Cubic Au2ZnGe from first principles

Au2ZnGe was built from Ni2ZnGe (Fm-3m) by replacing Ni by Au.

We optimised the atoms and lattice with plane-wave r2SCAN in our DFT code, keeping the symmetry. For comparison we relaxed it with PBEsol (our DFT code).

Computing times, on virtual CPUs of a shared AMD EPYC server
Method | k-points | One run
r2SCAN (our DFT code) | 11×11×11 | 25 s on 1 CPU
PBEsol (our DFT code) | 11×11×11 | 17 s on 1 CPU
rSCAN (VASP) | 11×11×11 | not given
HSE06 (our DFT code) | 9×9×9 | 31 s on 6 CPUs
HSEsol (our DFT code) | 9×9×9 | 24 s on 6 CPUs
One run is the wall time to compute the 4-atom cell from scratch, at fixed geometry with those k-points, plus any analysis of its bands, orbitals and charges, which differs between methods.

A machine-learned potential finds that this structure, once disturbed, distorts and gains at least 119 meV per atom. The plasma energy is the unscreened one, from the bands' slopes on the Fermi surface, which was sampled on a fine grid of its own, and not on the k-mesh. It is not the plasmon's energy, which is shifted by transitions between bands. Among metals that have been measured, Drude fits to optical data mostly come within 10% of such values for simple and noble metals. They are up to about 40% lower for transition metals and their compounds, and lower still for strongly correlated ones. Spin-orbit coupling can matter with Au: in tests on metals with 5d elements, it lowered the plasma energy by 5% typically and 17% at most. The product ρλ of resistivity and mean free path follows from the Fermi surface alone, which was sampled on a fine grid of its own, and not on the k-mesh. It assumes one mean free path λ for all electrons, and gives neither ρ nor λ by itself. The smaller it is, the less resistivity a thin film's or wire's surfaces add. As a guide to real films it is rough: among metals that have been measured, fits to resistivity against thickness match it for some, and are larger for most, at times tenfold. Spin-orbit coupling can matter with Au: in tests on W and Pt, it raised ρλ by 10 to 25%.

The crystal is cubic (Fm-3m). Its primitive cell in fractional coordinates:
a, b, c = 4.591, 4.591, 4.591 Å; α, β, γ = 60°, 60°, 60°
Au 0.25 0.25 0.25
Au 0.75 0.75 0.75
Zn 0 0 0
Ge 0.5 0.5 0.5

Method | Formation energy (eV/atom) | Volume per atom (Å³) | Drude plasma energy (mean over directions), in eV | Resistivity times mean free path, ρλ (mean over directions), in 10⁻¹⁶ Ω m²
r2SCAN | 0.116 | 17.11 | 8.29 | 7.6
PBEsol | 0.020 | 16.70 | 8.08 | 7.5

It has no band gap in r2SCAN. It has none in HSE06 or HSEsol either.

At 0 K, the machine-learned potential MACE-MPA-0 finds a vibration that is very soft or unstable. In r2SCAN it is unstable against its elements.